Relaxed structures: Hf3Pd4Bi2Sb2

In Hf3Pd4Bi2Sb2, one Hf atom in 9 (site 2 of 2) was replaced by Sc, V or Ta. All runs used one cell of 33 atoms, in which the atoms and the lattice relaxed.

Hf3Pd4Bi2Sb2 (Fmm2), relaxed in r2SCAN:
{"group": "Fmm2", "cell": {"a": 9.002, "b": 9.003, "c": 12.677}, "sites": [["Bi", "8b", 0.25, 0.25, 0.5], ["Hf", "4a", 0, 0, 0], ["Hf", "8b", 0.25, 0.25, 0.25], ["Pd", "8c", 0, 0.2376, 0.8666], ["Pd", "8d", 0.2376, 0, 0.1334], ["Sb", "4a", 0, 0, 0.2609], ["Sb", "4a", 0, 0, 0.7392]]}

Hf3Pd4Bi2Sb2 (Fmm2), relaxed in PBEsol:
{"group": "Fmm2", "cell": {"a": 8.942, "b": 8.943, "c": 12.599}, "sites": [["Bi", "8b", 0.25, 0.25, 0.5], ["Hf", "4a", 0, 0, 0], ["Hf", "8b", 0.25, 0.25, 0.25], ["Pd", "8c", 0, 0.2378, 0.8669], ["Pd", "8d", 0.2378, 0, 0.1331], ["Sb", "4a", 0, 0, 0.2613], ["Sb", "4a", 0, 0, 0.7388]]}

Hf3Pd4Bi2Sb2 (Fmm2), relaxed in HISS:
{"group": "Fmm2", "cell": {"a": 8.965, "b": 8.966, "c": 12.6}, "sites": [["Bi", "8b", 0.25, 0.25, 0], ["Hf", "4a", 0, 0, 0], ["Hf", "8b", 0.25, 0.25, 0.25], ["Pd", "8c", 0, 0.2401, 0.8673], ["Pd", "8d", 0.2401, 0, 0.1326], ["Sb", "4a", 0, 0, 0.2587], ["Sb", "4a", 0, 0, 0.7414]]}

Hf3Pd4Bi2Sb2 (started in Fmm2), relaxed in HSE06:
{"group": "I-42m", "cell": {"a": 6.354, "c": 12.641}, "sites": [["Bi", "4c", 0, 0.5, 0], ["Hf", "2b", 0, 0, 0.5], ["Hf", "4d", 0, 0.5, 0.25], ["Pd", "8i", 0.2392, 0.2392, 0.3672], ["Sb", "4e", 0, 0, 0.2405]]}

Sc substituting for Hf (site 2 of 2) in Hf3Pd4Bi2Sb2 (Fmm2), 1 in 9, relaxed in r2SCAN:
33
Lattice="-3.1675 3.1678 -6.3823 3.1675 -3.1678 -6.3823 -12.71 -6.3755 0" pbc="T T T"
Pd -7.835 -4.839 -11.079
Pd -4.842 -1.513 -11.067
Sb -9.525 -3.205 -9.698
Sb -3.181 -3.181 -9.705
Sc -9.536 -6.369 -9.575
Hf -6.358 -3.192 -9.582
Hf -3.17 0.003 -9.581
Sb -12.705 -6.369 -9.436
Pd -11.058 -4.681 -8.068
Pd -4.687 -4.692 -8.089
Pd -8.014 -1.684 -8.082
Pd -1.675 -1.67 -8.089
Bi -9.536 -6.369 -6.382
Hf -9.535 -3.199 -6.385
Bi -6.355 -3.195 -6.379
Hf -3.181 -3.181 -6.39
Bi -0.007 -3.167 -6.379
Bi -3.184 -0.013 -6.385
Bi -12.703 -3.201 -6.348
Pd -8.02 -4.701 -4.684
Pd -4.687 -1.681 -4.685
Pd 1.658 -1.661 -4.684
Pd -1.695 1.644 -4.697
Sb -12.714 -6.365 -3.316
Hf -9.536 -6.369 -3.192
Hf -6.359 -3.198 -3.198
Hf -3.172 -0.002 -3.199
Sb -9.534 -3.2 -3.053
Sb -3.181 -3.181 -3.053
Pd -11.182 -4.889 -1.686
Pd -1.515 -1.51 -1.7
Hf -12.704 -6.371 -0.003
Bi -6.345 -3.181 -0.003

Sc substituting for Hf (site 2 of 2) in Hf3Pd4Bi2Sb2 (Fmm2), 1 in 9, relaxed in PBEsol:
33
Lattice="-3.1455 3.146 -6.3459 3.1455 -3.146 -6.3459 -12.6197 -6.3297 0" pbc="T T T"
Pd -7.783 -4.808 -11.017
Pd -4.808 -1.503 -11.007
Sb -9.459 -3.183 -9.651
Sb -3.158 -3.159 -9.656
Sc -9.468 -6.323 -9.52
Hf -6.313 -3.169 -9.526
Hf -3.148 0.003 -9.526
Sb -12.614 -6.323 -9.375
Pd -10.978 -4.653 -8.021
Pd -4.655 -4.66 -8.039
Pd -7.958 -1.671 -8.033
Pd -1.661 -1.657 -8.039
Hf -3.158 -3.159 -6.353
Bi -9.468 -6.323 -6.347
Bi -12.613 -3.177 -6.314
Hf -9.467 -3.176 -6.349
Bi -6.31 -3.172 -6.343
Bi -0.006 -3.145 -6.343
Bi -3.16 -0.011 -6.347
Pd -7.963 -4.668 -4.661
Pd -4.654 -1.668 -4.661
Pd 1.647 -1.649 -4.661
Pd -1.678 1.636 -4.671
Sb -12.622 -6.317 -3.305
Hf -9.468 -6.323 -3.174
Hf -6.314 -3.174 -3.18
Hf -3.149 -0.002 -3.18
Sb -9.468 -3.177 -3.029
Sb -3.158 -3.159 -3.028
Pd -11.104 -4.848 -1.675
Pd -1.504 -1.5 -1.688
Hf -12.615 -6.325 -0.003
Bi -6.302 -3.16 -0.002

Sc substituting for Hf (site 2 of 2) in Hf3Pd4Bi2Sb2 (Fmm2), 1 in 9, relaxed in HSE06:
33
Lattice="-3.1672 3.167 -6.3597 3.1672 -3.167 -6.3597 -12.6834 -6.3488 0" pbc="T T T"
Pd -7.828 -4.818 -11.042
Pd -4.823 -1.519 -11.034
Sb -9.505 -3.186 -9.652
Sb -3.172 -3.172 -9.658
Sc -9.514 -6.346 -9.539
Hf -6.344 -3.181 -9.542
Hf -3.167 0.006 -9.542
Sb -12.685 -6.34 -9.419
Pd -11.04 -4.672 -8.036
Pd -4.684 -4.689 -8.049
Pd -7.988 -1.658 -8.044
Pd -1.66 -1.655 -8.049
Bi -9.514 -6.346 -6.356
Hf -9.51 -3.179 -6.36
Bi -6.339 -3.178 -6.363
Hf -3.172 -3.172 -6.362
Bi -0.005 -3.166 -6.363
Hf 3.166 -3.165 -6.36
Bi -3.18 -0.007 -6.367
Bi -12.681 -3.179 -6.332
Pd -7.988 -4.694 -4.677
Pd -4.688 -1.658 -4.675
Pd 1.643 -1.65 -4.677
Pd -1.683 1.641 -4.683
Sb -12.689 -6.339 -3.292
Hf -9.514 -6.346 -3.181
Hf -6.344 -3.183 -3.182
Hf -3.168 0.004 -3.183
Sb -9.51 -3.185 -3.06
Sb -3.172 -3.172 -3.064
Pd -11.155 -4.853 -1.676
Pd -1.524 -1.519 -1.685
Bi -6.332 -3.17 -0.008

V substituting for Hf (site 2 of 2) in Hf3Pd4Bi2Sb2 (Fmm2), 1 in 9, spin-polarized, relaxed in r2SCAN:
33
Lattice="-3.1765 3.1659 -6.3492 3.1765 -3.1659 -6.3492 -12.7015 -6.3271 0" pbc="T T T"
Pd -7.884 -4.873 -10.994
Pd -4.854 -1.515 -11.002
Sb -9.524 -3.197 -9.667
Sb -3.175 -3.164 -9.651
V -9.526 -6.328 -9.523
Hf -6.36 -3.189 -9.519
Hf -3.182 0.007 -9.524
Sb -12.698 -6.316 -9.393
Pd -11.022 -4.684 -8.065
Pd -4.679 -4.679 -8.034
Pd -8.024 -1.672 -8.04
Pd -1.671 -1.649 -8.034
Bi -9.526 -6.328 -6.371
Bi -12.702 -3.162 -6.363
Hf -9.522 -9.465 -6.35
Hf -9.529 -3.191 -6.35
Bi -6.343 -3.161 -6.346
Hf -3.175 -3.164 -6.343
Bi -0.007 -3.168 -6.346
Bi -9.548 -0.022 -6.337
Bi -3.155 0.025 -6.337
Pd -8.002 -4.679 -4.659
Pd -4.673 -1.648 -4.653
Pd 1.652 -1.65 -4.659
Pd -14.344 -4.617 -4.644
Sb -12.704 -6.293 -3.318
Hf -9.526 -6.328 -3.182
Hf -6.345 -3.17 -3.175
Hf -3.166 0.027 -3.17
Sb -9.53 -3.174 -3.044
Sb -3.175 -3.164 -3.029
Pd -11.206 -4.805 -1.716
Pd -1.502 -1.49 -1.691

V substituting for Hf (site 2 of 2) in Hf3Pd4Bi2Sb2 (Fmm2), 1 in 9, spin-polarized, relaxed in PBEsol:
33
Lattice="-3.1526 3.1479 -6.3006 3.1526 -3.1479 -6.3006 -12.6041 -6.2897 0" pbc="T T T"
Bi -6.335 -3.17 -12.585
Pd -7.841 -4.848 -10.902
Pd -4.816 -1.509 -10.921
Sb -9.456 -3.17 -9.604
Sb -3.151 -3.146 -9.582
Hf -3.154 0.002 -9.451
V -9.453 -6.291 -9.443
Hf -6.319 -3.167 -9.447
Sb -12.59 -6.282 -9.313
Pd -10.925 -4.665 -8.012
Pd -4.653 -4.651 -7.969
Pd -7.966 -1.654 -7.974
Pd -1.648 -1.641 -7.969
Hf -9.443 -9.417 -6.303
Bi -9.453 -6.291 -6.327
Hf -9.462 -3.165 -6.303
Bi -0.002 -3.157 -6.297
Bi -12.605 -3.143 -6.316
Bi -6.299 -3.135 -6.297
Hf -3.151 -3.146 -6.294
Bi -3.118 0.026 -6.284
Pd -14.217 -4.585 -4.601
Pd -7.948 -4.646 -4.629
Pd -4.638 -1.635 -4.62
Pd 1.647 -1.646 -4.629
Sb -12.602 -6.264 -3.303
Hf -9.453 -6.291 -3.156
Hf -6.3 -3.146 -3.15
Hf -3.135 0.023 -3.147
Sb -9.467 -3.152 -3.012
Sb -3.151 -3.146 -2.998
Pd -11.133 -4.768 -1.711
Pd -1.487 -1.49 -1.673

V substituting for Hf (site 2 of 2) in Hf3Pd4Bi2Sb2 (Fmm2), 1 in 9, spin-polarized, relaxed in HSE06:
33
Lattice="-3.1628 3.1599 -6.3441 3.1628 -3.1599 -6.3441 -12.6742 -6.3428 0" pbc="T T T"
Pd -7.859 -4.852 -11.019
Pd -4.827 -1.529 -11.003
V -9.508 -6.339 -9.551
Sb -9.502 -3.198 -9.635
Sb -3.17 -3.168 -9.623
Hf -6.343 -3.192 -9.518
Hf -3.17 0.002 -9.518
Sb -12.664 -6.335 -9.393
Pd -10.999 -4.702 -8.034
Pd -4.683 -4.692 -8.021
Pd -7.987 -1.669 -8.027
Pd -1.658 -1.643 -8.021
Hf -9.523 -9.482 -6.348
Bi -9.508 -6.339 -6.336
Bi -12.67 -3.179 -6.342
Hf -9.492 -3.196 -6.348
Bi -6.329 -3.173 -6.341
Hf -3.17 -3.168 -6.339
Bi -0.012 -3.163 -6.341
Bi -9.507 -0.025 -6.338
Bi -3.16 0.009 -6.338
Pd -14.319 -4.666 -4.675
Pd -7.978 -4.691 -4.655
Pd -4.677 -1.647 -4.659
Pd 1.637 -1.644 -4.655
Sb -12.676 -6.32 -3.291
Hf -9.508 -6.339 -3.175
Hf -6.334 -3.178 -3.174
Hf -3.161 0.017 -3.174
Sb -9.514 -3.183 -3.049
Sb -3.17 -3.168 -3.044
Pd -11.179 -4.816 -1.689
Pd -1.517 -1.506 -1.682

Ta substituting for Hf (site 2 of 2) in Hf3Pd4Bi2Sb2 (Fmm2), 1 in 9, relaxed in r2SCAN:
33
Lattice="-3.1786 3.1807 -6.3306 3.1786 -3.1807 -6.3306 -12.7123 -6.3595 0" pbc="T T T"
Bi -6.382 -3.198 -12.644
Pd -4.859 -1.516 -10.968
Pd -7.906 -4.894 -10.949
Sb -9.538 -3.18 -9.656
Sb -3.178 -3.18 -9.635
Ta -9.534 -6.36 -9.491
Hf -6.363 -3.187 -9.492
Hf -3.18 -0.005 -9.496
Sb 0.002 -0.001 -9.35
Pd -11.013 -4.714 -8.052
Pd -4.688 -4.691 -8.01
Pd -8.039 -1.675 -8.019
Pd -1.668 -1.669 -8.01
Bi -12.713 -3.179 -6.356
Bi -9.534 -6.36 -6.342
Hf -9.533 -3.181 -6.334
Bi -6.355 -3.168 -6.326
Hf -3.178 -3.18 -6.323
Bi -0.001 -3.192 -6.326
Bi -3.153 0.019 -6.314
Pd -11.034 -8.034 -4.646
Pd -8.034 -4.686 -4.646
Pd -14.341 -4.645 -4.619
Pd -4.675 -1.664 -4.638
Sb -12.709 -6.359 -3.325
Hf -9.534 -6.36 -3.173
Hf -6.355 -3.174 -3.165
Hf -3.172 0.007 -3.162
Sb -9.536 -3.178 -3.019
Sb -3.178 -3.18 -3.01
Pd -11.234 -4.825 -1.721
Pd -1.496 -1.504 -1.688
Hf -0.001 0.002 -0.003

Ta substituting for Hf (site 2 of 2) in Hf3Pd4Bi2Sb2 (Fmm2), 1 in 9, relaxed in PBEsol:
33
Lattice="-3.1575 3.1594 -6.2939 3.1575 -3.1594 -6.2939 -12.6279 -6.3168 0" pbc="T T T"
Bi -6.339 -3.175 -12.573
Pd -7.852 -4.857 -10.889
Pd -4.824 -1.507 -10.909
Sb -9.474 -3.159 -9.605
Sb -3.157 -3.159 -9.585
Ta -9.471 -6.317 -9.437
Hf -6.32 -3.164 -9.438
Hf -3.158 -0.006 -9.441
Sb 0.003 -0.001 -9.29
Pd -10.943 -4.682 -8.001
Pd -4.66 -4.661 -7.962
Pd -7.983 -1.662 -7.969
Pd -1.653 -1.656 -7.962
Bi -9.471 -6.317 -6.305
Bi -12.628 -3.158 -6.316
Hf -9.47 -3.159 -6.296
Hf -3.157 -3.159 -6.288
Bi -0.001 -3.17 -6.289
Bi -6.313 -3.147 -6.289
Bi -3.132 0.017 -6.279
Pd -10.963 -7.978 -4.622
Pd -7.978 -4.657 -4.622
Pd -14.247 -4.618 -4.595
Pd -4.647 -1.651 -4.615
Sb -12.625 -6.316 -3.311
Hf -9.471 -6.317 -3.153
Hf -6.313 -3.152 -3.147
Hf -3.151 0.006 -3.144
Sb -9.474 -3.157 -2.996
Sb -3.157 -3.159 -2.988
Pd -11.156 -4.793 -1.707
Pd -1.488 -1.497 -1.675
Hf -0.001 0.001 -0.002

Ta substituting for Hf (site 2 of 2) in Hf3Pd4Bi2Sb2 (Fmm2), 1 in 9, relaxed in HSE06:
33
Lattice="-3.1713 3.1716 -6.3156 3.1713 -3.1716 -6.3156 -12.682 -6.3401 0" pbc="T T T"
Bi -6.368 -3.19 -12.612
Pd -7.899 -4.872 -10.933
Pd -4.836 -1.523 -10.949
Sb -9.516 -3.176 -9.614
Sb -3.17 -3.171 -9.592
Ta -9.511 -6.341 -9.465
Hf -6.348 -3.18 -9.468
Hf -3.169 -0.003 -9.474
Sb -12.678 -6.34 -9.34
Pd -11.001 -4.71 -8.023
Pd -4.688 -4.69 -7.981
Pd -8.01 -1.659 -7.992
Pd -1.653 -1.651 -7.981
Bi -9.511 -6.341 -6.337
Bi -12.683 -3.169 -6.346
Hf -9.51 -3.172 -6.32
Bi -6.339 -3.156 -6.312
Hf -3.17 -3.171 -6.308
Bi -0.002 -3.185 -6.312
Bi -3.144 0.02 -6.297
Pd -11.02 -7.997 -4.647
Pd -8.003 -4.685 -4.647
Pd -14.295 -4.638 -4.618
Pd -4.676 -1.646 -4.634
Sb -12.678 -6.333 -3.298
Hf -9.511 -6.341 -3.168
Hf -6.343 -3.167 -3.159
Hf -3.163 0.011 -3.152
Sb -9.516 -3.17 -3.025
Sb -3.17 -3.171 -3.021
Pd -11.193 -4.8 -1.707
Pd -1.502 -1.511 -1.677
Hf -0.001 0.003 -0.004
